Crystal record: TiMnO4 (P2/c)

The starting structure is a calculated one from the Alexandria database (agm002364185).

How was it computed?
The geometry is from HSE06 (our DFT code, 420 eV cutoff) under symmetry constraints. Single-point runs followed with LDA+U+SOC (VASP; U = 4.2 eV on Ti d, U = 4.5 eV on Mn d). Values from r2SCAN (our DFT code) follow a separate relaxation.

Computing times, on virtual CPUs of a shared AMD EPYC server
Method | k-points | One run
HSE06 (our DFT code) | 6×5×6 | 60 s on 6 CPUs
r2SCAN (our DFT code) | 6×5×6 | 82 s on 1 CPU
LDA+U+SOC (VASP) | 6×5×6 | not given
r2SCAN+rVV10 (our DFT code) | 6×5×6 | 44 s on 1 CPU
HISS (our DFT code) | 4×3×4 | 58 s on 2 CPUs
PBEsol+DMFT (w2dynamics) | 8×8×6 | not given
One run is the wall time to compute the 12-atom cell from scratch, at fixed geometry with those k-points, plus any analysis of its bands, orbitals and charges, which differs between methods. Semilocal runs correct the energies, forces and stresses of HISS (our DFT code) for a coarse k-mesh, and a single run's time leaves them out. DMFT's k-points and times are for primitive cells, which can have fewer atoms, and one run covers its bands and all the iterations of its loop.

The formation energy's elemental references include antiferromagnetic fcc Mn. Bulk TiMnO4 was computed with parallel spins. At its relaxed geometry under PBEsol, the lower of two antiparallel starts ends about 20 meV per magnetic atom lower, so the moment, gap and stability given are not the ground state's.

What does the calculation predict?
Property | HSE06 | r2SCAN | LDA+U+SOC
Band gap (eV) | 2.60 | 1.23 | 1.09
Formation energy (eV/atom) | −2.380 | −2.644 | n/a
Spin moment per atom (μB) | 0.50 | 0.50 | 0.50
Volume per atom (Å³) | 9.56 | 9.65 | n/a
Harmonic-mean electron mass (m_e) | n/a | 1.015 | 1.074

The hybrid HISS in our DFT code disagrees on the band gap, giving 3.33 eV. Dynamical mean-field theory (PBEsol+DMFT in w2dynamics; U = 6.8 eV and J = 0.76 eV on Mn d; a static U of 8 eV on O p) describes the paramagnet at 600 K. Such results depend on U and J, and a gap is typically 0.6 eV off. The paramagnet is an insulator, whose states are 57% Mn d just below the gap and 49% just above. It has a gap of about 2.0 eV and unscreened d moments of up to 2.9 μB.

What is known of its stability?
At 0 K, PBEsol in our DFT code finds no imaginary vibration at the zone centre.

Where are the atoms?
Monoclinic, P2/c (No. 13), with a = 4.406 Å, b = 5.368 Å, c = 4.853 Å, β = 91.4°
O 4g (0.224, 0.113, 0.426), 4g (0.267, 0.621, 0.414)
Ti 2f (1/2, 0.344, 1/4)
Mn 2e (0, 0.143, 3/4)

Ti has 6 O at 1.91 to 1.99 Å; Mn has 6 O at 1.88 to 1.89 Å.